Relaxed structures: Ba2HfO4

One point defect at a time was put into Ba2HfO4: O vacancy (next to 2 Hf); O vacancy (next to 1 Hf); Cu interstitial. The perfect cell has 35 atoms. Its lattice was held, and the atoms relaxed.

A neutral O vacancy (next to 2 Hf) in Ba2HfO4 (I4/mmm), 35-atom cell, relaxed in PBEsol (Quantum ESPRESSO):
{"group": "C2/m", "cell": {"a": 13.124, "b": 13.401, "c": 9.28, "beta": 135.0}, "sites": [["Ba", "4g", 0, 0.1479, 0], ["Ba", "8j", 0.0995, 0.3522, 0.4003], ["Ba", "8j", 0.2014, 0.1479, 0.8021], ["Hf", "2b", 0, 0.5, 0], ["Hf", "4i", 0.0998, 0, 0.4003], ["Hf", "4i", 0.1998, 0.5, 0.7996], ["O", "2d", 0, 0.5, 0.5], ["O", "4g", 0, 0.3436, 0], ["O", "4i", 0.097, 0.5, 0.8953], ["O", "4i", 0.1009, 0, 0.8981], ["O", "4i", 0.1984, 0, 0.2997], ["O", "4i", 0.2024, 0.5, 0.2995], ["O", "8j", 0.0979, 0.1555, 0.4013], ["O", "8j", 0.1994, 0.3442, 0.7952]]}

A neutral O vacancy (next to 1 Hf) in Ba2HfO4 (I4/mmm), 35-atom cell, relaxed in PBEsol (Quantum ESPRESSO):
{"group": "I4", "cell": {"a": 9.28, "c": 13.401}, "sites": [["Ba", "2a", 0, 0, 0.1539], ["Ba", "2a", 0, 0, 0.4413], ["Ba", "8c", 0.1021, 0.3036, 0.9483], ["Ba", "8c", 0.1029, 0.3035, 0.6527], ["Hf", "2a", 0, 0, 0.8072], ["Hf", "8c", 0.1014, 0.301, 0.2995], ["O", "2a", 0, 0, 0.9582], ["O", "4b", 0, 0.5, 0.2976], ["O", "8c", 0.0992, 0.8017, 0.7985], ["O", "8c", 0.0995, 0.7997, 0.302], ["O", "8c", 0.1011, 0.3057, 0.4557], ["O", "8c", 0.1021, 0.2957, 0.1434]]}

A neutral Cu interstitial in Ba2HfO4 (I4/mmm), 35-atom cell, spin-polarized, relaxed in PBEsol (Quantum ESPRESSO):
36
Lattice="-4.1501 8.3001 0 8.3001 4.1501 0 -6.2251 2.075 -6.7005" pbc="T T T"
Hf -6.209 2.143 -6.682
O -2.039 4.208 -6.685
O -4.154 6.218 -6.651
Hf -6.241 6.272 -6.682
O 0.004 6.347 -6.651
O -2.111 8.358 -6.685
Hf -6.21 10.431 -6.659
Hf -2.091 10.435 -6.659
O -6.225 4.208 -6.615
Hf -2.075 6.283 -6.615
O -4.15 10.433 -6.517
Ba 0 12.508 -4.779
Ba -4.191 4.188 -4.7
Ba -0.017 4.2 -4.742
Ba -4.133 8.366 -4.742
Ba 0.041 8.377 -4.7
O 2.126 6.168 -4.63
O -2.075 6.283 -4.559
O -6.276 6.398 -4.63
O -6.301 10.398 -4.597
O -1.999 10.468 -4.597
O -0.006 4.1 -2.101
O 4.15 4.208 -2.066
Ba 2.071 5.746 -2.097
O 4 8.335 -2.109
O 0.15 8.38 -2.109
O -4.144 8.466 -2.101
Ba 2.079 10.97 -2.097
Ba -2.083 2.195 -1.977
Ba -2.075 6.283 -1.973
Cu 2.075 8.358 -2.02
Ba -2.067 10.37 -1.977
O -2.096 4.211 -0.06
O 0.014 6.278 -0.079
O -2.054 8.355 -0.06
O 4.137 10.438 -0.079
